Relaxed structures: Hf3NbO

In Hf3NbO, a fraction x of the Nb atoms was replaced by Ta. Every composition used one cell of 15 atoms with 3 of these sites, and the atoms and the lattice relaxed.

Hf3NbO (R-3m), relaxed in r2SCAN (VASP):
{"group": "R-3m", "cell": {"a": 6.264, "c": 7.678}, "sites": [["Hf", "9e", 0, 0.5, 0], ["Nb", "3a", 0, 0, 0], ["O", "3b", 0, 0, 0.5]]}

Hf3NbO (started in R-3m), relaxed in PBEsol (Quantum ESPRESSO):
{"group": "Pm-3m", "cell": {"a": 4.403}, "sites": [["Hf", "3c", 0, 0.5, 0.5], ["Nb", "1a", 0, 0, 0], ["O", "1b", 0.5, 0.5, 0.5]]}

Hf9TaNb2O3 (P-3m1), unstable to distortion according to a learned potential, relaxed in PBEsol (Quantum ESPRESSO):
{"group": "P-3m1", "cell": {"a": 6.225, "c": 7.625}, "sites": [["Hf", "3e", 0, 0.5, 0], ["Hf", "6i", 0.1663, 0.3326, 0.3325], ["Nb", "2d", "1/3", "2/3", 0.6658], ["O", "1b", 0, 0, 0.5], ["O", "2d", "1/3", "2/3", 0.1669], ["Ta", "1a", 0, 0, 0]]}

Hf9Ta2NbO3 (P-3m1), unstable to distortion according to a learned potential, relaxed in PBEsol (Quantum ESPRESSO):
{"group": "P-3m1", "cell": {"a": 6.223, "c": 7.624}, "sites": [["Hf", "3e", 0, 0.5, 0], ["Hf", "6i", 0.167, 0.3341, 0.3342], ["Nb", "1a", 0, 0, 0], ["O", "1b", 0, 0, 0.5], ["O", "2d", "1/3", "2/3", 0.1664], ["Ta", "2d", "1/3", "2/3", 0.6675]]}

Hf3TaO (R-3m), relaxed in r2SCAN (VASP):
{"group": "R-3m", "cell": {"a": 6.257, "c": 7.669}, "sites": [["Hf", "9e", 0, 0.5, 0], ["O", "3b", 0, 0, 0.5], ["Ta", "3a", 0, 0, 0]]}

Hf3TaO (R-3m), relaxed in PBEsol (Quantum ESPRESSO):
{"group": "R-3m", "cell": {"a": 6.22, "c": 7.622}, "sites": [["Hf", "9e", 0, 0.5, 0], ["O", "3b", 0, 0, 0.5], ["Ta", "3a", 0, 0, 0]]}
